Relaxed structures: Nb4AlC3

The amount of Si in Nb4AlC3 was varied, by putting it in place of one C atom (site 1 of 2) in cells of 64 and 16 atoms. In each cell the atoms and the lattice relaxed.

Nb4AlC3 (P63/mmc), relaxed in HSE06:
{"group": "P6_3/mmc", "cell": {"a": 3.123, "c": 24.175}, "sites": [["Al", "2c", "1/3", "2/3", 0.25], ["C", "2a", 0, 0, 0], ["C", "4f", "1/3", "2/3", 0.608], ["Nb", "4e", 0, 0, 0.1565], ["Nb", "4f", "1/3", "2/3", 0.0551]]}

Nb4AlC3 (P63/mmc), relaxed in HISS:
{"group": "P6_3/mmc", "cell": {"a": 3.115, "c": 24.126}, "sites": [["Al", "2c", "1/3", "2/3", 0.25], ["C", "2a", 0, 0, 0], ["C", "4f", "1/3", "2/3", 0.6078], ["Nb", "4e", 0, 0, 0.1564], ["Nb", "4f", "1/3", "2/3", 0.055]]}

Si substituting for C (site 1 of 2) in Nb4AlC3 (P63/mmc), 4.17% Si, relaxed in r2SCAN:
{"group": "P-3m1", "cell": {"a": 6.32, "c": 24.339}, "sites": [["Al", "2d", "1/3", "2/3", 0.7479], ["Al", "6i", 0.1655, 0.3309, 0.2517], ["C", "1b", 0, 0, 0.5], ["C", "2d", "1/3", "2/3", 0.1141], ["C", "2d", "1/3", "2/3", 0.3923], ["C", "3e", 0, 0.5, 0], ["C", "3f", 0, 0.5, 0.5], ["C", "6i", 0.1668, 0.3336, 0.6076], ["C", "6i", 0.1672, 0.3344, 0.8895], ["Nb", "2c", 0, 0, 0.1591], ["Nb", "2c", 0, 0, 0.3442], ["Nb", "2d", "1/3", "2/3", 0.5549], ["Nb", "2d", "1/3", "2/3", 0.9437], ["Nb", "6i", 0.0001, 0.5001, 0.344], ["Nb", "6i", 0.0028, 0.5014, 0.84], ["Nb", "6i", 0.1667, 0.3334, 0.4452], ["Nb", "6i", 0.1755, 0.351, 0.0594], ["Si", "1a", 0, 0, 0]]}

Si substituting for C (site 1 of 2) in Nb4AlC3 (P63/mmc), 4.17% Si, relaxed in PBEsol:
{"group": "P-3m1", "cell": {"a": 6.278, "c": 24.194}, "sites": [["Al", "2d", "1/3", "2/3", 0.7479], ["Al", "6i", 0.1657, 0.3313, 0.2517], ["C", "1b", 0, 0, 0.5], ["C", "2d", "1/3", "2/3", 0.1142], ["C", "2d", "1/3", "2/3", 0.3924], ["C", "3e", 0, 0.5, 0], ["C", "3f", 0, 0.5, 0.5], ["C", "6i", 0.1668, 0.3335, 0.6076], ["C", "6i", 0.1672, 0.3343, 0.8896], ["Nb", "2c", 0, 0, 0.159], ["Nb", "2c", 0, 0, 0.3443], ["Nb", "2d", "1/3", "2/3", 0.5548], ["Nb", "2d", "1/3", "2/3", 0.944], ["Nb", "6i", 0.0001, 0.5001, 0.3441], ["Nb", "6i", 0.0031, 0.5016, 0.8401], ["Nb", "6i", 0.1667, 0.3334, 0.4453], ["Nb", "6i", 0.1756, 0.3512, 0.0595], ["Si", "1a", 0, 0, 0]]}

Si substituting for C (site 1 of 2) in Nb4AlC3 (P63/mmc), 4.17% Si, relaxed in HSE06:
{"group": "P-3m1", "cell": {"a": 6.285, "c": 24.214}, "sites": [["Al", "2d", "1/3", "2/3", 0.7479], ["Al", "6i", 0.1657, 0.3315, 0.2516], ["C", "1b", 0, 0, 0.5], ["C", "2d", "1/3", "2/3", 0.1137], ["C", "2d", "1/3", "2/3", 0.3926], ["C", "3e", 0, 0.5, 0], ["C", "3f", 0, 0.5, 0.5], ["C", "6i", 0.1668, 0.3336, 0.6074], ["C", "6i", 0.1673, 0.3346, 0.8898], ["Nb", "2c", 0, 0, 0.1588], ["Nb", "2c", 0, 0, 0.3445], ["Nb", "2d", "1/3", "2/3", 0.5549], ["Nb", "2d", "1/3", "2/3", 0.9437], ["Nb", "6i", 0.0001, 0.5001, 0.3443], ["Nb", "6i", 0.0026, 0.5013, 0.8404], ["Nb", "6i", 0.1667, 0.3333, 0.4451], ["Nb", "6i", 0.1752, 0.3504, 0.0595], ["Si", "1a", 0, 0, 0]]}

Si substituting for C (site 1 of 2) in Nb4AlC3 (P63/mmc), 4.17% Si, relaxed in HISS:
{"group": "P-3m1", "cell": {"a": 6.266, "c": 24.174}, "sites": [["Al", "2d", "1/3", "2/3", 0.748], ["Al", "6i", 0.1658, 0.3316, 0.2516], ["C", "1b", 0, 0, 0.5], ["C", "2d", "1/3", "2/3", 0.1134], ["C", "2d", "1/3", "2/3", 0.3928], ["C", "3e", 0, 0.5, 0], ["C", "3f", 0, 0.5, 0.5], ["C", "6i", 0.1668, 0.3336, 0.6072], ["C", "6i", 0.1672, 0.3345, 0.89], ["Nb", "2c", 0, 0, 0.1586], ["Nb", "2c", 0, 0, 0.3446], ["Nb", "2d", "1/3", "2/3", 0.5548], ["Nb", "2d", "1/3", "2/3", 0.9437], ["Nb", "6i", 0.0001, 0.5, 0.3445], ["Nb", "6i", 0.0024, 0.5012, 0.8406], ["Nb", "6i", 0.1666, 0.3333, 0.4452], ["Nb", "6i", 0.1753, 0.3506, 0.0593], ["Si", "1a", 0, 0, 0]]}

Si substituting for C (site 1 of 2) in Nb4AlC3 (P63/mmc), 16.7% Si, relaxed in r2SCAN:
16
Lattice="3.1484 0 0 -1.5742 2.7266 0 0 0 25.4898" pbc="T T T"
Si 0 0 0
Nb 0 1.818 2.03
C 1.574 0.909 3.245
Nb 0 0 4.456
Al 0 1.818 6.691
Nb 0 0 8.94
C 1.574 0.909 10.12
Nb 0 1.818 11.409
C 0 0 12.745
Nb 1.574 0.909 14.081
C 0 1.818 15.37
Nb 0 0 16.549
Al 1.574 0.909 18.799
Nb 0 0 21.034
C 0 1.818 22.245
Nb 1.574 0.909 23.46

Si substituting for C (site 1 of 2) in Nb4AlC3 (P63/mmc), 16.7% Si, relaxed in PBEsol:
16
Lattice="3.1241 0 0 -1.562 2.7055 0 0 0 25.4079" pbc="T T T"
Si 0 0 0
Nb 0 1.804 2.041
C 1.562 0.902 3.251
Nb 0 0 4.452
Al 0 1.804 6.681
Nb 0 0 8.923
C 1.562 0.902 10.093
Nb 0 1.804 11.377
C 0 0 12.704
Nb 1.562 0.902 14.03
C 0 1.804 15.315
Nb 0 0 16.485
Al 1.562 0.902 18.727
Nb 0 0 20.956
C 0 1.804 22.157
Nb 1.562 0.902 23.367

Si substituting for C (site 1 of 2) in Nb4AlC3 (P63/mmc), 16.7% Si, relaxed in HSE06:
16
Lattice="3.1302 0 0 -1.5651 2.7109 0 0 0 25.413" pbc="T T T"
Si 0 0 0
Nb 0 1.807 2.048
C 1.565 0.904 3.248
Nb 0 0 4.443
Al 0 1.807 6.685
Nb 0 0 8.931
C 1.565 0.904 10.101
Nb 0 1.807 11.379
C 0 0 12.706
Nb 1.565 0.904 14.034
C 0 1.807 15.312
Nb 0 0 16.482
Al 1.565 0.904 18.728
Nb 0 0 20.97
C 0 1.807 22.165
Nb 1.565 0.904 23.365

Si substituting for C (site 1 of 2) in Nb4AlC3 (P63/mmc), 16.7% Si, relaxed in HISS:
16
Lattice="3.1136 0 0 -1.5568 2.6964 0 0 0 25.4915" pbc="T T T"
Si 0 0 0
Nb 0 1.798 2.074
C 1.557 0.899 3.276
Nb 0 0 4.48
Al 0 1.798 6.719
Nb 0 0 8.973
C 1.557 0.899 10.146
Nb 0 1.798 11.419
C 0 0 12.746
Nb 1.557 0.899 14.073
C 0 1.798 15.346
Nb 0 0 16.518
Al 1.557 0.899 18.772
Nb 0 0 21.011
C 0 1.798 22.216
Nb 1.557 0.899 23.418
